Relaxed structures: Sc2C3N6

In Sc2C3N6, one C atom in 12 was replaced by B, Ga or Ge. All runs used one cell of 44 atoms, in which the atoms and the lattice relaxed.

B substituting for C in Sc2C3N6 (R-3c), 1 in 12, spin-polarized, relaxed in HSE06:
{"group": "C2", "cell": {"a": 10.336, "b": 6.001, "c": 19.553, "beta": 99.32}, "sites": [["B", "2b", 0, 0.1786, 0.5], ["C", "2a", 0, 0.6762, 0], ["C", "4c", 0.0946, 0.0272, 0.2495], ["C", "4c", 0.1045, 0.5266, 0.7511], ["C", "4c", 0.1504, 0.2245, 0.9999], ["C", "4c", 0.1507, 0.7216, 0.4992], ["C", "4c", 0.2449, 0.5734, 0.2484], ["N", "4c", 0.0536, 0.6721, 0.0601], ["N", "4c", 0.0635, 0.1707, 0.5642], ["N", "4c", 0.0946, 0.0769, 0.1892], ["N", "4c", 0.0988, 0.9733, 0.3098], ["N", "4c", 0.1042, 0.5765, 0.6908], ["N", "4c", 0.1086, 0.4724, 0.8114], ["N", "4c", 0.1404, 0.7736, 0.4384], ["N", "4c", 0.1467, 0.279, 0.9397], ["N", "4c", 0.1501, 0.174, 0.0601], ["N", "4c", 0.158, 0.6742, 0.5602], ["N", "4c", 0.191, 0.5787, 0.1883], ["N", "4c", 0.2013, 0.0765, 0.6915], ["Sc", "4c", 0.0404, 0.3754, 0.1273], ["Sc", "4c", 0.0498, 0.8746, 0.6287], ["Sc", "4c", 0.2043, 0.8753, 0.1216], ["Sc", "4c", 0.2128, 0.376, 0.6242]]}

B substituting for C in Sc2C3N6 (R-3c), 1 in 12, spin-polarized, relaxed in PBEsol:
{"group": "C2", "cell": {"a": 10.244, "b": 5.924, "c": 19.682, "beta": 99.39}, "sites": [["B", "2a", 0, 0.4249, 0], ["C", "2b", 0, 0.9269, 0.5], ["C", "4c", 0.0977, 0.2765, 0.7496], ["C", "4c", 0.1029, 0.7761, 0.2509], ["C", "4c", 0.15, 0.4762, 0.4999], ["C", "4c", 0.1504, 0.9714, 0.9994], ["C", "4c", 0.2469, 0.8238, 0.7481], ["N", "4c", 0.0549, 0.923, 0.5602], ["N", "4c", 0.0618, 0.4178, 0.0649], ["N", "4c", 0.0972, 0.3296, 0.6893], ["N", "4c", 0.102, 0.827, 0.1905], ["N", "4c", 0.1021, 0.2194, 0.8097], ["N", "4c", 0.1073, 0.7207, 0.3113], ["N", "4c", 0.1441, 0.0244, 0.9387], ["N", "4c", 0.147, 0.5324, 0.4398], ["N", "4c", 0.1492, 0.424, 0.5601], ["N", "4c", 0.1535, 0.9227, 0.0602], ["N", "4c", 0.1908, 0.8298, 0.6881], ["N", "4c", 0.1972, 0.3259, 0.192], ["Sc", "4c", 0.0403, 0.6262, 0.6271], ["Sc", "4c", 0.0457, 0.1277, 0.128], ["Sc", "4c", 0.2052, 0.1269, 0.6221], ["Sc", "4c", 0.208, 0.6225, 0.1236]]}

B substituting for C in Sc2C3N6 (R-3c), 1 in 12, spin-polarized, relaxed in r2SCAN:
{"group": "C2", "cell": {"a": 10.276, "b": 5.966, "c": 19.656, "beta": 99.26}, "sites": [["B", "2b", 0, 0.1797, 0.5], ["C", "2a", 0, 0.6783, 0], ["C", "4c", 0.0943, 0.0282, 0.2496], ["C", "4c", 0.1029, 0.5274, 0.751], ["C", "4c", 0.1514, 0.2239, 0.9999], ["C", "4c", 0.1518, 0.7204, 0.4993], ["C", "4c", 0.2453, 0.5715, 0.2484], ["N", "4c", 0.0524, 0.6742, 0.0603], ["N", "4c", 0.0618, 0.1714, 0.5644], ["N", "4c", 0.0934, 0.0766, 0.1892], ["N", "4c", 0.0995, 0.9756, 0.3099], ["N", "4c", 0.1017, 0.5754, 0.6906], ["N", "4c", 0.1082, 0.475, 0.8114], ["N", "4c", 0.1418, 0.7704, 0.4384], ["N", "4c", 0.147, 0.2768, 0.9397], ["N", "4c", 0.1516, 0.1751, 0.0602], ["N", "4c", 0.1587, 0.6752, 0.5603], ["N", "4c", 0.1922, 0.5772, 0.1882], ["N", "4c", 0.2016, 0.0745, 0.6915], ["Sc", "4c", 0.0403, 0.3756, 0.127], ["Sc", "4c", 0.0486, 0.8756, 0.6283], ["Sc", "4c", 0.2044, 0.8757, 0.122], ["Sc", "4c", 0.2114, 0.375, 0.6243]]}

Ga substituting for C in Sc2C3N6 (R-3c), 1 in 12, spin-polarized, relaxed in HSE06:
{"group": "C2", "cell": {"a": 10.408, "b": 5.989, "c": 19.608, "beta": 96.6}, "sites": [["C", "2a", 0, 0.6746, 0], ["C", "4c", 0.0749, 0.0258, 0.2477], ["C", "4c", 0.1268, 0.5255, 0.7538], ["C", "4c", 0.1461, 0.728, 0.4996], ["C", "4c", 0.15, 0.2226, 0.9999], ["C", "4c", 0.2212, 0.5702, 0.2457], ["Ga", "2b", 0, 0.1754, 0.5], ["N", "4c", 0.0483, 0.6705, 0.0595], ["N", "4c", 0.0752, 0.9719, 0.3076], ["N", "4c", 0.0787, 0.0756, 0.1878], ["N", "4c", 0.1006, 0.1716, 0.5761], ["N", "4c", 0.11, 0.7933, 0.4413], ["N", "4c", 0.1262, 0.4698, 0.8133], ["N", "4c", 0.1311, 0.5773, 0.6941], ["N", "4c", 0.1435, 0.172, 0.0595], ["N", "4c", 0.1524, 0.2773, 0.9403], ["N", "4c", 0.1724, 0.5772, 0.1862], ["N", "4c", 0.18, 0.6724, 0.5587], ["N", "4c", 0.2302, 0.0718, 0.695], ["Sc", "4c", 0.0282, 0.3735, 0.1261], ["Sc", "4c", 0.079, 0.8773, 0.6334], ["Sc", "4c", 0.1934, 0.8729, 0.1203], ["Sc", "4c", 0.2408, 0.3787, 0.6267]]}

Ga substituting for C in Sc2C3N6 (R-3c), 1 in 12, spin-polarized, relaxed in PBEsol:
{"group": "C2", "cell": {"a": 10.317, "b": 5.922, "c": 19.69, "beta": 96.4}, "sites": [["C", "2a", 0, 0.6757, 0], ["C", "4c", 0.0749, 0.0253, 0.2479], ["C", "4c", 0.1283, 0.5251, 0.7532], ["C", "4c", 0.1453, 0.7273, 0.4993], ["C", "4c", 0.1496, 0.2246, 0.9999], ["C", "4c", 0.2207, 0.5711, 0.246], ["Ga", "2b", 0, 0.164, 0.5], ["N", "4c", 0.0492, 0.6717, 0.0596], ["N", "4c", 0.0742, 0.968, 0.3076], ["N", "4c", 0.0794, 0.0787, 0.1879], ["N", "4c", 0.1049, 0.1683, 0.5751], ["N", "4c", 0.1057, 0.7974, 0.4416], ["N", "4c", 0.1266, 0.4685, 0.8131], ["N", "4c", 0.1333, 0.5778, 0.6934], ["N", "4c", 0.1422, 0.1723, 0.0596], ["N", "4c", 0.153, 0.281, 0.9402], ["N", "4c", 0.1706, 0.5788, 0.1863], ["N", "4c", 0.1814, 0.6683, 0.5581], ["N", "4c", 0.2297, 0.0714, 0.6947], ["Sc", "4c", 0.0273, 0.3749, 0.126], ["Sc", "4c", 0.0792, 0.8794, 0.6316], ["Sc", "4c", 0.1932, 0.8747, 0.1209], ["Sc", "4c", 0.2409, 0.3757, 0.6253]]}

Ga substituting for C in Sc2C3N6 (R-3c), 1 in 12, spin-polarized, relaxed in r2SCAN:
{"group": "C2", "cell": {"a": 10.357, "b": 5.953, "c": 19.684, "beta": 96.5}, "sites": [["C", "2a", 0, 0.6767, 0], ["C", "4c", 0.0733, 0.0267, 0.2478], ["C", "4c", 0.1265, 0.5266, 0.7535], ["C", "4c", 0.1472, 0.7253, 0.4991], ["C", "4c", 0.1509, 0.2219, 0.9999], ["C", "4c", 0.2207, 0.5682, 0.2462], ["Ga", "2b", 0, 0.1855, 0.5], ["N", "4c", 0.0472, 0.6724, 0.0597], ["N", "4c", 0.0739, 0.9741, 0.3078], ["N", "4c", 0.077, 0.0749, 0.1878], ["N", "4c", 0.1001, 0.1743, 0.5759], ["N", "4c", 0.1083, 0.7864, 0.4407], ["N", "4c", 0.1262, 0.4723, 0.8132], ["N", "4c", 0.1304, 0.5767, 0.6937], ["N", "4c", 0.1448, 0.1731, 0.0597], ["N", "4c", 0.1528, 0.275, 0.9402], ["N", "4c", 0.1731, 0.5754, 0.1865], ["N", "4c", 0.1839, 0.6734, 0.5583], ["N", "4c", 0.2319, 0.0696, 0.6943], ["Sc", "4c", 0.0277, 0.3738, 0.1259], ["Sc", "4c", 0.0791, 0.8778, 0.6319], ["Sc", "4c", 0.1934, 0.8731, 0.1208], ["Sc", "4c", 0.2417, 0.3781, 0.6265]]}

Ge substituting for C in Sc2C3N6 (R-3c), 1 in 12, relaxed in HSE06:
44
Lattice="6.0218 -0.0331 0.0025 -2.9822 -5.1648 0.1439 0.0078 -2.9089 -19.3577" pbc="T T T"
Sc 3.026 -4.76 -19.222
N 2.437 -2.994 -18.085
N 1.798 -6.094 -18.001
N -1.203 -5.081 -18.026
C -0.897 -4.852 -16.872
C 2.103 -2.799 -16.933
C 1.829 -6.424 -16.832
N 1.794 -2.56 -15.78
N 1.81 -6.755 -15.66
N -0.566 -4.664 -15.716
Sc 0.002 -2.884 -14.589
Sc 0.026 -6.35 -14.38
N 0.588 -4.574 -13.254
N 4.254 -2.496 -13.295
N -1.749 -6.702 -13.158
C 0.958 -4.42 -12.108
C 4.252 -2.816 -12.124
C -2.043 -6.512 -11.991
N 1.307 -4.231 -10.957
N 4.298 -3.145 -10.953
N -2.361 -6.362 -10.826
Sc 3.165 -4.545 -9.818
Sc 0.114 -2.984 -9.618
N -1.11 -4.313 -8.646
N 1.909 -3.348 -8.375
N 2.907 -6.331 -8.083
Ge -1.469 -5.389 -7.375
C 2.146 -3.505 -7.186
C 5.197 -1.385 -7.193
N 4.639 -1.534 -6.158
N 2.435 -3.677 -6.017
N -1.322 -5.779 -5.724
Sc 2.874 -1.853 -4.786
Sc 3.033 -5.322 -4.545
N 1.185 -5.704 -3.407
N 3.531 -3.564 -3.441
N 1.131 -1.501 -3.431
C 3.895 -3.419 -2.289
C 1.153 -1.858 -2.271
C 0.896 -5.496 -2.244
N 0.583 -5.326 -1.079
N 4.231 -3.23 -1.135
N 1.225 -2.222 -1.112
Sc -0.001 -3.562 0.067

Ge substituting for C in Sc2C3N6 (R-3c), 1 in 12, relaxed in PBEsol:
44
Lattice="5.9705 -0.0293 0.0011 -2.9599 -5.1114 0.1532 0.0109 -2.8479 -19.4279" pbc="T T T"
Sc 3.002 -4.686 -19.298
N 2.432 -2.937 -18.152
N 1.777 -5.988 -18.063
N -1.201 -5.01 -18.089
C 2.088 -2.737 -16.994
C 1.805 -6.327 -16.886
C -0.885 -4.777 -16.928
N -0.546 -4.584 -15.765
N 1.769 -2.495 -15.834
N 1.787 -6.666 -15.706
Sc 0.002 -2.821 -14.63
Sc 0.025 -6.253 -14.428
N 0.566 -4.494 -13.292
N 4.224 -2.422 -13.335
N -1.725 -6.606 -13.195
C 4.22 -2.752 -12.157
C 0.945 -4.336 -12.138
C -2.026 -6.412 -12.021
N 1.306 -4.145 -10.981
N 4.266 -3.09 -10.978
N -2.349 -6.258 -10.847
Sc 3.131 -4.462 -9.824
Sc 0.114 -2.905 -9.655
N -1.084 -4.226 -8.658
N 1.9 -3.233 -8.404
N 2.839 -6.221 -8.132
Ge -1.438 -5.333 -7.399
C 2.141 -3.437 -7.211
C 5.126 -1.349 -7.236
N 4.595 -1.515 -6.174
N 2.434 -3.654 -6.041
N -1.311 -5.757 -5.745
Sc 2.865 -1.857 -4.798
Sc 2.993 -5.289 -4.58
N 4.145 -0.559 -3.566
N 3.489 -3.55 -3.457
N 1.13 -1.487 -3.458
C 3.859 -3.396 -2.298
C 1.151 -1.85 -2.29
C 0.885 -5.456 -2.244
N 0.563 -5.277 -1.073
N 4.202 -3.198 -1.137
N 1.219 -2.219 -1.122
Sc -0.003 -3.529 0.076

Ge substituting for C in Sc2C3N6 (R-3c), 1 in 12, relaxed in r2SCAN:
44
Lattice="5.9927 -0.0355 0.0006 -2.9657 -5.1356 0.1491 0.0153 -2.8797 -19.4377" pbc="T T T"
Sc 3.017 -4.726 -19.309
N 2.415 -2.972 -18.163
N 1.802 -6.059 -18.075
N -1.188 -5.027 -18.102
C 2.09 -2.783 -17.003
C 1.834 -6.378 -16.899
C -0.893 -4.805 -16.939
N -0.573 -4.624 -15.775
N 1.791 -2.55 -15.842
N 1.815 -6.696 -15.72
Sc 0.004 -2.854 -14.64
Sc 0.032 -6.302 -14.441
N 0.602 -4.536 -13.305
N 4.226 -2.48 -13.345
N -1.74 -6.633 -13.211
C 0.967 -4.39 -12.152
C 4.228 -2.788 -12.167
C -2.017 -6.449 -12.035
N 1.312 -4.209 -10.995
N 4.281 -3.104 -10.988
N -2.317 -6.307 -10.861
Sc 3.158 -4.507 -9.84
Sc 0.13 -2.943 -9.662
N -1.074 -4.277 -8.671
N 1.924 -3.282 -8.407
N 2.881 -6.279 -8.122
Ge -1.424 -5.365 -7.406
C 2.133 -3.468 -7.211
C 5.168 -1.383 -7.232
N 4.631 -1.551 -6.181
N 2.395 -3.664 -6.036
N -1.299 -5.741 -5.748
Sc 2.867 -1.855 -4.804
Sc 3.009 -5.306 -4.579
N 3.527 -3.558 -3.461
N 1.114 -1.513 -3.458
N 1.175 -5.667 -3.419
C 3.88 -3.42 -2.301
C 1.136 -1.857 -2.29
C 0.896 -5.464 -2.249
N 0.593 -5.299 -1.077
N 4.203 -3.236 -1.138
N 1.208 -2.206 -1.123
Sc -0.004 -3.545 0.074
